Computed properties of Sc3CuO (Pm-3m)

Sc3CuO was derived from Sc3ZnO (Pm-3m) by replacing Zn by Cu.

Our DFT code relaxed the cell in r2SCAN, with our DFT code's soft PAW datasets, plane waves to 500 eV, Gaussian smearing of 0.1 eV. A copy was also relaxed with PBEsol (our DFT code).

Computing times, on virtual CPUs of a shared AMD EPYC server
Method | k-points | One run
r2SCAN (our DFT code) | 9×9×9 | 18 s on 1 CPU
PBEsol (our DFT code) | 9×9×9 | 8.4 s on 1 CPU
MS0 (VASP) | 9×9×9 | not given
r2SCAN+rVV10 (our DFT code) | 9×9×9 | 9.9 s on 1 CPU
HSE06 (our DFT code) | 7×7×7 | 34 s on 2 CPUs
One run is the wall time to compute the 5-atom cell from scratch, at fixed geometry with those k-points, plus any analysis of its bands, orbitals and charges, which differs between methods.

A machine-learned potential finds that this structure, once disturbed, distorts and gains at least 71 meV per atom. The plasma energy is the unscreened one, from the bands' slopes on the Fermi surface, which was sampled on a fine grid of its own, and not on the k-mesh. It is not the plasmon's energy, which is shifted by transitions between bands. Among metals that have been measured, Drude fits to optical data mostly come within 10% of such values for simple and noble metals. They are up to about 40% lower for transition metals and their compounds, and lower still for strongly correlated ones. The product ρλ of resistivity and mean free path follows from the Fermi surface alone, which was sampled on a fine grid of its own, and not on the k-mesh. It assumes one mean free path λ for all electrons, and gives neither ρ nor λ by itself. The smaller it is, the less resistivity a thin film's or wire's surfaces add. As a guide to real films it is rough: among metals that have been measured, fits to resistivity against thickness match it for some, and are larger for most, at times tenfold.

The crystal is cubic (Pm-3m). Its primitive cell in JSON:
{"lattice_angstrom": [[4.3218, 0.0, 0.0], [0.0, 4.3218, 0.0], [0.0, 0.0, 4.3218]], "species": ["O", "Sc", "Sc", "Sc", "Cu"], "fractional": [[0.5, 0.5, 0.5], [0.0, 0.5, 0.5], [0.5, 0.0, 0.5], [0.5, 0.5, 0.0], [0.0, 0.0, 0.0]]}

Property | r2SCAN | PBEsol
Formation energy (eV/atom) | −1.395 | −1.334
Volume per atom (Å³) | 16.14 | 15.72
Drude plasma energy (mean over directions), in eV | 1.90 | 2.69
Resistivity times mean free path, ρλ (mean over directions), in 10⁻¹⁶ Ω m² | 27.8 | 16.4

It has no band gap in r2SCAN, and the states at the Fermi level are mainly Sc d.

At 0 K, PBEsol finds no imaginary vibration at the zone centre, though the machine-learned potential SevenNet-l3i5 finds it unstable, with imaginary vibration in a supercell of 40 atoms (down to 84i cm⁻¹).